Computed properties of Ag2NiGeTe4 (I-42m)

This crystal was modelled from Ag2FeGeTe4 (I-42m; itself made from Tl2MnGeTe4 by substitution) by replacing Fe by Ni.

How was it computed?
Structure relaxed by PBEsol in the program VASP. Relaxed separately: the machine-learned potential PET-OMat-S.

Computing times, on virtual CPUs of a shared server
Method | k-points | One run
PBEsol (VASP) | 7×7×7 | 4.6 min on 1 CPU
PET-OMat-S | n/a | under 1 s on 1 CPU
One run is the wall time to compute the 8-atom cell from scratch, at fixed geometry with those k-points, plus any analysis of its bands, orbitals and charges, which differs between methods.

A machine-learned potential finds that this structure, once disturbed, distorts and gains at least 116 meV per atom. The density of states is a broadened average over interpolated bands, and can be 20% or more from the value at the Fermi level itself. The properties listed below are for a state with no moment on Ni.

Where are the atoms?
data_Ag2NiGeTe4
_symmetry_space_group_name_H-M 'I-42m'
_symmetry_Int_Tables_number 121
_cell_length_a 7.912
_cell_length_b 7.912
_cell_length_c 5.852
_cell_angle_alpha 90
_cell_angle_beta 90
_cell_angle_gamma 90
loop_
_atom_site_label
_atom_site_fract_x
_atom_site_fract_y
_atom_site_fract_z
Ni1 0 0 0.5
Ge1 0 0 0
Ag1 0 0.5 0
Te1 0.3056 0.3056 0.1968

What is known of its stability?
At 0 K, PET-OMat-S finds it unstable, with imaginary vibration at the zone centre (down to 63i cm⁻¹). In PBEsol it is unstable against its elements.

What does the calculation predict?
Method | Formation energy (eV/atom) | Volume per atom (Å³) | Density of states at E_F (states/eV per atom)
PBEsol | 0.135 | 22.90 | 0.78
PET-OMat-S | 0.098 | 24.82 | n/a

It has no band gap in PBEsol, and the states at the Fermi level are mainly Te p and Ni d. Local-orbital PBEsol in the program CP2K has no result, as it relaxes the crystal to another structure.